Relaxed structures: Mg3CdZn3O7

One point defect at a time was put into Mg3CdZn3O7: Mg vacancy (site 3 of 3); Zn vacancy (site 1 of 3); O interstitial. The perfect cell has 28 atoms. Its lattice was held, and the atoms relaxed.

A neutral Mg vacancy (site 3 of 3) in Mg3CdZn3O7 (Cm), 28-atom cell, spin-polarized, relaxed in r2SCAN:
27
Lattice="-5.4263 1.6352 -0.0204 0 6.5409 0 0.9498 -3.2705 -9.7466" pbc="T T T"
O -0.947 -0.016 -9.664
O -0.903 3.306 -9.662
Cd -1.565 1.653 -8.431
Cd -1.505 -1.63 -8.333
O -3.705 1.609 -7.947
O -3.673 4.913 -7.929
Zn -4.047 0.001 -6.878
Zn -4.07 3.253 -6.913
O -0.563 1.615 -6.526
O -0.524 -1.627 -6.39
Mg -1.028 0.024 -5.473
Mg -1.013 3.238 -5.528
O -2.948 3.259 -5.299
O -2.99 0.005 -5.219
Zn -3.481 4.874 -4.263
Zn -3.46 1.659 -4.217
O 0.088 0.311 -3.894
O 0.07 2.941 -3.945
Mg -0.51 1.652 -2.626
O -2.461 1.651 -2.522
O -2.71 4.907 -2.533
Mg -2.912 6.55 -1.557
Mg -2.96 3.273 -1.538
O -4.863 3.268 -1.007
O -4.687 6.542 -0.763
Zn -5.348 1.632 -0.027
Zn -5.383 4.912 -0.043

A neutral Mg vacancy (site 3 of 3) in Mg3CdZn3O7 (Cm), 28-atom cell, spin-polarized, relaxed in PBEsol:
27
Lattice="-5.4311 1.6377 -0.0269 0 6.5509 0 0.9389 -3.2754 -9.7194" pbc="T T T"
O -0.951 -0.018 -9.627
O -0.903 3.3 -9.634
Cd -1.576 1.654 -8.408
Cd -1.526 -1.646 -8.326
O -3.707 1.617 -7.922
O -3.68 4.928 -7.902
Zn -4.062 0.006 -6.864
Zn -4.084 3.264 -6.9
O -0.57 1.623 -6.512
O -0.537 -1.627 -6.4
Mg -1.035 0.019 -5.457
Mg -1.027 3.254 -5.512
O -2.974 3.269 -5.282
O -3.006 0.006 -5.209
Zn -3.482 1.659 -4.205
Zn -3.514 4.89 -4.247
O 0.084 0.276 -3.878
O 0.055 2.986 -3.927
Mg -0.501 1.65 -2.638
O -2.461 1.647 -2.524
O -2.699 4.905 -2.544
Mg -2.922 6.548 -1.565
Mg -2.955 3.277 -1.543
O -4.868 3.275 -0.999
O -4.69 6.551 -0.751
Zn -5.382 4.927 -0.051
Zn -5.341 1.628 -0.036

A neutral Zn vacancy (site 1 of 3) in Mg3CdZn3O7 (Cm), 28-atom cell, spin-polarized, relaxed in r2SCAN:
27
Lattice="-5.4263 1.6352 -0.0204 0 6.5409 0 0.9498 -3.2705 -9.7466" pbc="T T T"
Zn -4.441 -1.637 -9.737
O -1.053 0.013 -9.614
O -0.95 3.286 -9.628
Cd -1.591 1.645 -8.378
Cd -1.507 -1.612 -8.34
O -3.688 4.903 -7.923
O -3.645 1.638 -7.731
Zn -4.079 -0.017 -6.868
Zn -4.085 3.288 -6.858
O -0.557 -1.662 -6.4
O -0.572 1.661 -6.426
Mg -1.042 0.003 -5.509
Mg -1.053 3.266 -5.435
O -2.997 -0.02 -5.216
O -3.017 3.287 -5.188
Zn -3.494 1.619 -4.2
Zn -3.506 4.919 -4.178
O -0.004 -0.015 -3.866
O -0.007 3.28 -3.75
Mg -0.416 1.596 -2.82
Mg -0.474 4.94 -2.796
O -2.351 1.615 -2.595
O -2.437 4.917 -2.52
Mg -2.851 3.229 -1.589
Mg -2.89 6.575 -1.546
O -4.758 2.959 -1.23
O -4.796 6.826 -1.219

A neutral Zn vacancy (site 1 of 3) in Mg3CdZn3O7 (Cm), 28-atom cell, spin-polarized, relaxed in PBEsol:
27
Lattice="-5.4311 1.6377 -0.0269 0 6.5509 0 0.9389 -3.2754 -9.7194" pbc="T T T"
Zn -4.444 -1.639 -9.728
O -1.057 0.015 -9.604
O -0.956 3.288 -9.586
Cd -1.578 1.625 -8.366
Cd -1.513 -1.597 -8.342
O -3.688 4.91 -7.905
O -3.604 1.643 -7.695
Zn -4.078 -0.009 -6.866
Zn -4.075 3.287 -6.85
O -0.555 -1.659 -6.412
O -0.555 1.661 -6.424
Mg -1.048 0.003 -5.503
Mg -1.054 3.274 -5.44
O -3.011 -0.022 -5.201
O -3.023 3.293 -5.171
Zn -3.512 1.621 -4.192
Zn -3.519 4.926 -4.167
O -0.013 -0.016 -3.849
O -0.013 3.286 -3.75
Mg -0.438 1.605 -2.806
Mg -0.48 4.94 -2.772
O -2.381 1.618 -2.587
O -2.452 4.924 -2.516
Mg -2.899 3.239 -1.581
Mg -2.915 6.579 -1.536
O -4.804 2.994 -1.213
O -4.818 6.806 -1.192

A neutral O interstitial in Mg3CdZn3O7 (Cm), 28-atom cell, relaxed in r2SCAN:
29
Lattice="-5.4263 1.6352 -0.0204 0 6.5409 0 0.9498 -3.2705 -9.7466" pbc="T T T"
O -0.968 -0.013 -9.539
O -0.966 3.137 -9.477
Cd -1.545 -1.694 -8.292
Cd -1.587 1.535 -8.176
O -3.72 4.86 -8
O -3.762 1.571 -7.941
Zn -4.115 3.252 -6.956
Zn -4.133 -0.094 -6.93
O -0.577 -1.697 -6.339
O -0.545 1.582 -6.296
Mg -1.096 -0.058 -5.414
Mg -1.048 3.212 -5.35
O -3.045 -0.082 -5.275
O -3.029 3.267 -5.32
Zn -3.699 1.582 -4.509
Zn -3.467 4.842 -4.182
O -0.056 -0.051 -3.748
O 0.067 3.262 -3.715
O -2.384 2.064 -3.149
Mg -0.372 1.606 -2.742
Mg -0.468 4.867 -2.726
O -2.427 4.841 -2.489
O -2.142 1.361 -1.843
Mg -2.885 3.195 -1.482
Mg -3.004 6.261 -1.32
O -4.793 3.21 -1.052
O -4.908 6.463 -1.044
Zn -5.418 8.129 -0.078
Zn -5.421 4.811 -0.038

A neutral O interstitial in Mg3CdZn3O7 (Cm), 28-atom cell, relaxed in PBEsol:
29
Lattice="-5.4311 1.6377 -0.0269 0 6.5509 0 0.9389 -3.2754 -9.7194" pbc="T T T"
O -0.975 -0.011 -9.503
O -0.976 3.152 -9.449
Cd -1.56 -1.692 -8.271
Cd -1.598 1.546 -8.161
O -3.726 4.864 -7.981
O -3.764 1.572 -7.923
Zn -4.144 -0.095 -6.92
Zn -4.124 3.253 -6.944
O -0.583 -1.704 -6.333
O -0.551 1.584 -6.292
Mg -1.105 -0.06 -5.411
O -3.059 -0.087 -5.266
Mg -1.058 3.213 -5.341
O -3.043 3.269 -5.306
Zn -3.709 1.578 -4.502
Zn -3.478 4.847 -4.176
O -0.06 -0.054 -3.743
O 0.065 3.266 -3.706
O -2.389 2.069 -3.152
Mg -0.366 1.607 -2.734
Mg -0.476 4.873 -2.718
O -2.438 4.849 -2.488
O -2.144 1.368 -1.843
Mg -2.89 3.202 -1.474
Mg -3.015 6.277 -1.318
O -4.801 3.214 -1.042
O -4.923 6.475 -1.037
Zn -5.423 8.142 -0.078
Zn -5.425 4.818 -0.04
